Relaxed structures: Ba2TiSnO6

Biaxial strain was applied to Ba2TiSnO6 in the (001) plane. Positive strain is tensile. The atoms and the rest of the lattice relaxed, so that the only stress is the imposed one.

Ba2TiSnO6 (P4/mmm), -1.2% biaxial strain in the (001) plane, relaxed in PBEsol (GPAW):
{"group": "P4/mmm", "cell": {"a": 4.011, "c": 8.152}, "sites": [["Ba", "2h", 0.5, 0.5, 0.2573], ["O", "2e", 0, 0.5, 0.5], ["O", "2f", 0, 0.5, 0], ["O", "2g", 0, 0, 0.259], ["Sn", "1a", 0, 0, 0], ["Ti", "1b", 0, 0, 0.5]]}

Ba2TiSnO6 (P4/mmm), +1.2% biaxial strain in the (001) plane, relaxed in PBEsol (GPAW):
{"group": "P4/mmm", "cell": {"a": 4.108, "c": 8.025}, "sites": [["Ba", "2h", 0.5, 0.5, 0.2574], ["O", "2e", 0, 0.5, 0.5], ["O", "2f", 0, 0.5, 0], ["O", "2g", 0, 0, 0.2588], ["Sn", "1a", 0, 0, 0], ["Ti", "1b", 0, 0, 0.5]]}

Ba2TiSnO6 (P4/mmm), +2.4% biaxial strain in the (001) plane, relaxed in PBEsol (GPAW):
{"group": "P4/mmm", "cell": {"a": 4.157, "c": 7.969}, "sites": [["Ba", "2h", 0.5, 0.5, 0.2574], ["O", "2e", 0, 0.5, 0.5], ["O", "2f", 0, 0.5, 0], ["O", "2g", 0, 0, 0.2588], ["Sn", "1a", 0, 0, 0], ["Ti", "1b", 0, 0, 0.5]]}

Ba2TiSnO6 (P4/mmm), +2.4% biaxial strain in the (001) plane, other dimensions held, relaxed in PBEsol (GPAW):
{"group": "P4/mmm", "cell": {"a": 4.157, "c": 8.086}, "sites": [["Ba", "2h", 0.5, 0.5, 0.2578], ["O", "2e", 0, 0.5, 0.5], ["O", "2f", 0, 0.5, 0], ["O", "2g", 0, 0, 0.2592], ["Sn", "1a", 0, 0, 0], ["Ti", "1b", 0, 0, 0.5]]}
